Relaxed structures: AlF3

In AlF3, one Al atom in 6 (site 1 of 2) was replaced by Ge, Cd or Pb. All runs used one cell of 24 atoms, in which the atoms and the lattice relaxed.

AlF3 (Cmcm), relaxed in PBEsol (GPAW):
{"group": "Cmcm", "cell": {"a": 6.982, "b": 12.046, "c": 7.16}, "sites": [["Al", "4b", 0, 0.5, 0], ["Al", "8d", 0.25, 0.25, 0], ["F", "4c", 0, 0.4746, 0.25], ["F", "8f", 0, 0.2129, 0.0331], ["F", "8g", 0.224, 0.2284, 0.75], ["F", "16h", 0.1849, 0.3951, 0.5289]]}

Ge substituting for Al (site 1 of 2) in AlF3 (Cmcm), 1 in 6, spin-polarized, relaxed in PBEsol (GPAW):
{"group": "C2/m", "cell": {"a": 12.174, "b": 7.056, "c": 7.221, "beta": 90.35}, "sites": [["Al", "2b", 0, 0.5, 0], ["Al", "4e", 0.25, 0.25, 0], ["Al", "4f", 0.25, 0.25, 0.5], ["F", "4i", 0.041, 0.5, 0.2389], ["F", "4i", 0.2136, 0, 0.9728], ["F", "4i", 0.2244, 0, 0.5258], ["F", "8j", 0.1056, 0.3174, 0.9599], ["F", "8j", 0.1061, 0.2924, 0.5433], ["F", "8j", 0.2242, 0.232, 0.249], ["Ge", "2d", 0, 0.5, 0.5]]}

Cd substituting for Al (site 1 of 2) in AlF3 (Cmcm), 1 in 6, spin-polarized, relaxed in PBEsol (GPAW):
{"group": "C2/m", "cell": {"a": 12.199, "b": 7.107, "c": 7.238, "beta": 91.37}, "sites": [["Al", "2b", 0, 0.5, 0], ["Al", "4e", 0.25, 0.25, 0], ["Al", "4f", 0.25, 0.25, 0.5], ["Cd", "2d", 0, 0.5, 0.5], ["F", "4i", 0.0519, 0.5, 0.2306], ["F", "4i", 0.2154, 0, 0.9669], ["F", "4i", 0.2425, 0, 0.5289], ["F", "8j", 0.1051, 0.318, 0.954], ["F", "8j", 0.107, 0.2645, 0.5431], ["F", "8j", 0.2235, 0.2258, 0.2467]]}

Pb substituting for Al (site 1 of 2) in AlF3 (Cmcm), 1 in 6, spin-polarized, relaxed in PBEsol (GPAW):
{"group": "C2/m", "cell": {"a": 12.246, "b": 7.12, "c": 7.32, "beta": 93.07}, "sites": [["Al", "2b", 0, 0.5, 0], ["Al", "4e", 0.25, 0.25, 0], ["Al", "4f", 0.25, 0.25, 0.5], ["F", "4i", 0.0572, 0.5, 0.2253], ["F", "4i", 0.215, 0, 0.969], ["F", "4i", 0.243, 0.5, 0.4785], ["F", "8j", 0.1045, 0.3185, 0.9505], ["F", "8j", 0.1067, 0.2447, 0.5319], ["F", "8j", 0.227, 0.2283, 0.2456], ["Pb", "2d", 0, 0.5, 0.5]]}
